Relaxed structures: ZrSi2

Films of ZrSi2 with (001) faces were cut to different thicknesses. Each has the bulk's composition, and bare surfaces. The in-plane lattice was held at the bulk's, and all atoms relaxed.

The (001) surface of ZrSi2 (Fddd), 4.5 Å film, relaxed in PBEsol (VASP):
6
Lattice="4.9849 0.0022 0 -2.4167 4.3599 0 0 0 15.2312" pbc="T T F"
Si 2.342 1.372 6.528
Si 0.227 2.99 6.528
Zr 0 0 6.598
Zr -1.208 2.18 8.633
Si 1.435 0.81 8.703
Si 1.133 3.552 8.703

The (001) surface of ZrSi2 (Fddd), 6.7 Å film, relaxed in PBEsol (VASP):
9
Lattice="4.9849 0.0022 0 -2.4167 4.3599 0 0 0 17.4624" pbc="T T F"
Zr 0 0 6.476
Si 2.338 1.426 6.559
Si 0.23 2.937 6.559
Si 1.339 0.68 8.731
Zr -1.208 2.18 8.731
Si 1.229 3.682 8.731
Si 3.813 0.557 10.904
Si -1.245 3.805 10.904
Zr 1.284 2.181 10.987

The (001) surface of ZrSi2 (Fddd), 8.9 Å film, relaxed in PBEsol (VASP):
12
Lattice="4.9849 0.0022 0 -2.4167 4.3599 0 0 0 19.6936" pbc="T T F"
Zr 0 0 6.51
Si 2.311 1.398 6.582
Si 0.257 2.964 6.582
Si 1.332 0.693 8.74
Zr -1.208 2.18 8.677
Si 1.237 3.669 8.74
Si 3.824 0.694 10.953
Zr 1.284 2.181 11.016
Si -1.256 3.668 10.953
Si -0.181 1.397 13.112
Si 2.75 2.965 13.112
Zr 2.492 0.001 13.183

The (001) surface of ZrSi2 (Fddd), 11.2 Å film, relaxed in PBEsol (VASP):
15
Lattice="4.9849 0.0022 0 -2.4167 4.3599 0 0 0 21.9248" pbc="T T F"
Zr 0 0 6.498
Si 2.325 1.398 6.59
Si 0.243 2.964 6.59
Si 1.315 0.677 8.745
Zr -1.208 2.18 8.699
Si 1.253 3.686 8.745
Si 3.836 0.679 10.962
Zr 1.284 2.181 10.962
Si -1.267 3.683 10.962
Zr 2.492 0.001 13.226
Si -0.047 1.478 13.179
Si 2.615 2.884 13.179
Si 2.474 1.65 15.335
Si 0.094 2.712 15.335
Zr 0 0 15.427
